Ni2CoPb (F-43m)

This crystal was modelled from Fe2CoSn (F-43m) by replacing Fe by Ni, then replacing Sn by Pb.

Method
Structure relaxed by PBEsol in the program GPAW. Also run on that structure: MGGAC (VASP). Relaxed separately: the machine-learned potential SevenNet-0 and r2SCAN (VASP).

Computing times, on virtual CPUs of a shared AMD EPYC server
Method | k-points | One run
PBEsol (GPAW) | 12×12×12 | 93 s on 8 CPUs
MGGAC (VASP) | 12×12×12 | not given
r2SCAN (VASP) | 12×12×12 | not given
RPA@PBEsol (VASP) | n/a | not given
SevenNet-0 | n/a | under 1 s on 1 CPU
PBEsol+DMFT (w2dynamics) | 18×18×18 | not given
One run is the wall time to compute the 4-atom cell from scratch, at fixed geometry with those k-points, plus any analysis of its bands, orbitals and charges, which differs between methods. The RPA's time for a cell covers about twenty starts of its program, on the primitive cell and several k-meshes, which count as one run. DMFT's k-points and times are for primitive cells, which can have fewer atoms, and one run covers its bands and all the iterations of its loop.

A machine-learned potential finds that this structure, once disturbed, distorts and gains at least 32 meV per atom. The Fermi velocity is from interpolated bands, which at times puts it 10 to 20% too low. MGGAC is a meta-GGA whose exchange comes from a model hole and depends on the kinetic energy density alone. The density of states is a broadened average over interpolated bands, and can be 20% or more from the value at the Fermi level itself. The spins were started parallel, and another order may lie lower.

Properties
Property | PBEsol | SevenNet-0 | MGGAC | r2SCAN
Formation energy (eV/atom) | 0.282 | 0.270 | n/a | n/a
Spin moment per atom (μB) | 0.25 | n/a | 0.55 | 0.58
Volume per atom (Å³) | 13.15 | 13.66 | n/a | n/a
Density of states at E_F (states/eV per atom) | 1.55 | n/a | 0.70 | 0.84
Mean Fermi velocity (10⁵ m/s) | 1.9 | n/a | 5.0 | 4.1

It has no band gap in PBEsol, and the states at the Fermi level are mainly Ni d and Co d. Dynamical mean-field theory (PBEsol+DMFT in w2dynamics; U = 7.3 eV and J = 0.88 eV on Co d; U = 8.5 eV and J = 0.93 eV on Ni d) describes the paramagnet at 600 K. Such results depend on U and J. The paramagnet is a Fermi liquid. It has a mass enhancement of 2.0 and no large unscreened d moment.

Stability
At 0 K, SevenNet-0 finds it unstable against strain. In PBEsol it is unstable against its elements. The RPA's numerical error is about 5 meV per atom in a crystal with a clear gap and 15 in one without (40 in a magnetic metal), or at times three times that, so it doesn't resolve smaller differences. Its formation energies count from magnetic elements whose own energies can be 0.1 to 0.2 eV per atom off. In RPA@PBEsol (VASP), at the PBEsol geometry and so with some strain energy, this crystal's formation energy from the elements is 0.272 eV/atom.

Structure
The crystal is cubic (F-43m). Its primitive cell in extended XYZ format, in Å:
4
Lattice="0 2.9739 2.9739 2.9739 0 2.9739 2.9739 2.9739 0" pbc="T T T"
Ni 0 0 0
Ni 4.461 4.461 4.461
Co 2.974 2.974 2.974
Pb 1.487 1.487 1.487